Crystal record: Ba2RhCrO5 (Fmmm)

The starting structure is that of Sr2MnGaO5 (C2/m), with Mn replaced by Cr, Sr replaced by Ba, and Ga replaced by Rh.

VASP relaxed the atoms and the lattice in PBE+U, with PBE PAW potentials (O, Cr_pv, Rh_pv, Ba_sv_GW), a 520 eV cutoff, Gaussian smearing of 0.05 eV, U = 3.7 eV on Cr d and 4×4×6 k-points along the computed cell's own vectors. r2SCAN was run once at that geometry, with no U, from the same starting spins. Its potential for Cr has the 3p shell in the core. The spins are collinear and spin–orbit coupling is left out, so no moment has an orbital part. An atom's moment is the part within a sphere round it, so the atoms' moments needn't add up to the cell's. In a test, such moments on V to Ni lay typically 0.2 to 0.4 μB from measured ordered moments. In a test, a search of spin orders like the one below ended with antiparallel spins for three in four known antiferromagnets, and with parallel ones for seven in eight ferromagnets.

Computing times, on virtual CPUs of a shared server
Method | k-points | Work | Runs | Total CPU time
PBE+U (VASP) | 4×4×6 | 1 cell of 18 atoms, relaxed | 15 | 14 h
r2SCAN (VASP) | 4×4×6 | 1 cell of 18 atoms, fixed geometry | 1 | 2.1 h
A total includes any relaxation, mostly from another method's geometry, and further runs for band edges, spin states, other properties or references, whose cells and meshes can differ.

A machine-learned potential finds that the relaxed structure, once disturbed, distorts and gains about 54 meV per atom or more. In a metal, r2SCAN tends to overstate moments. The PBE+U formation energy is against the pure elements, each relaxed by the same method but with no U on Cr. It includes the fitted corrections of Wang et al. (2021) that the Materials Project uses: −0.687 eV for each O and −1.999 eV for each Cr. In a test on known compounds, such values lay typically 0.05 eV per atom from measured enthalpies, and over 0.18 in one case of ten. It doesn't show whether the crystal is stable against other compounds.

Property | Method and value
Net spin moment of the 18-atom cell | PBE+U gives 1.87 μB, r2SCAN gives 1.47 μB
Formation energy | PBE+U gives −2.173 eV/atom
Volume | PBE+U gives 15.53 Å³ per atom

In PBE+U the state given has antiparallel spins that don't cancel, and no gap or one of under 0.1 eV. Its spins started with sizes of 4 μB on Cr and 1 μB on Rh. The crystal was first relaxed from a start with parallel spins, and two other patterns of signs were then tried at that geometry. The lower lay 2 meV per atom of Cr or Rh below the first state, so it was relaxed in its turn and is the one given. The first had parallel spins, with a net moment of 10.04 μB for this cell. So small a difference leaves the true order open. The relaxation kept the symmetry of the atoms and their starting spins. Any distortions of under 0.02 Å were then averaged out. The crystal started in the space group C2/m and ended in Fmmm. That change may belong to this one state at 0 K, and need not be seen in a sample.

The crystal is orthorhombic, Fmmm (No. 69), with a = 8.105 Å, b = 8.306 Å, c = 16.612 Å. These and the sites are of the conventional cell, and the computed one has 18 atoms.

Element | Site | Position | Spin moment in PBE+U (μB) | Spin moment in r2SCAN (μB)
O | 8i | 0, 0, 0.2512 | 0.01 | 0.04
O | 8f | 1/4, 1/4, 1/4 | −0.01 | 0.02
O | 8h | 0, 0.3494, 0 | −0.32 | −0.35
O | 16n | 0.2468, 0, 0.1183 | −0.16 | −0.16
Cr | 8d | 1/4, 0, 1/4 | 2.88 | 2.79
Rh | 8g | 0.3002, 0, 0 | −1.17 | −1.32
Ba | 16m | 0, 0.2452, 0.1424 | −0.01 | 0.00